Computed properties of Ga3As2N5 (I-4m2)

Ga3As2N5 was modelled from Ga3Al2N5 (I-4m2; itself made from GaN by substitution) by replacing Al by As.

We optimised the atoms and lattice with plane-wave r2SCAN in VASP, keeping the symmetry. For comparison we relaxed it with PBEsol (VASP) and the machine-learned potential PET-OMat-S.

Computing times, on virtual CPUs of a shared Intel Xeon server
Method | k-points | One run
r2SCAN (VASP) | 9×9×9 | 3.8 min on 2 CPUs
PBEsol (VASP) | 9×9×9 | 3.5 min on 1 CPU
TPSS (VASP) | 9×9×9 | 8.3 min on 6 CPUs
PET-OMat-S | n/a | under 1 s on 1 CPU
One run is the wall time to compute the 10-atom cell from scratch, at fixed geometry with those k-points, plus any analysis of its bands, orbitals and charges, which differs between methods.

A machine-learned potential finds that this structure, once disturbed, distorts and gains at least 206 meV per atom. The density of states is a broadened average over interpolated bands, and can be 20% or more from the value at the Fermi level itself.

Property | Method and value
Formation energy (eV/atom) | r2SCAN gives 0.211, PBEsol gives 0.155, PET-OMat-S gives 0.234
Volume per atom (Å³) | r2SCAN gives 13.03, PBEsol gives 12.90, PET-OMat-S gives 13.44
Density of states at E_F (states/eV per atom) | r2SCAN gives 0.31, PBEsol gives 0.34

It has no band gap in r2SCAN, and the states at the Fermi level are mainly N p.

At 0 K, PET-OMat-S finds it unstable, with imaginary vibration at the zone centre (down to 250i cm⁻¹). In r2SCAN it is unstable against its elements.

The crystal is tetragonal (I-4m2). Its primitive cell in JSON:
{"lattice_angstrom": [[0.0, -3.2914, 0.0], [-3.2914, 0.0, 0.0], [1.6457, -1.6457, -12.032]], "species": ["N", "N", "N", "N", "N", "As", "As", "Ga", "Ga", "Ga"], "fractional": [[0.6601, 0.8399, 0.6798], [0.25, 0.25, 0.5], [0.8399, 0.6601, 0.3202], [0.4553, 0.0447, 0.0893], [0.0447, 0.4553, 0.9107], [0.6028, 0.3972, 0.7944], [0.3972, 0.6028, 0.2056], [0.2049, 0.7951, 0.5901], [0.7951, 0.2049, 0.4099], [0.0, 0.0, 0.0]]}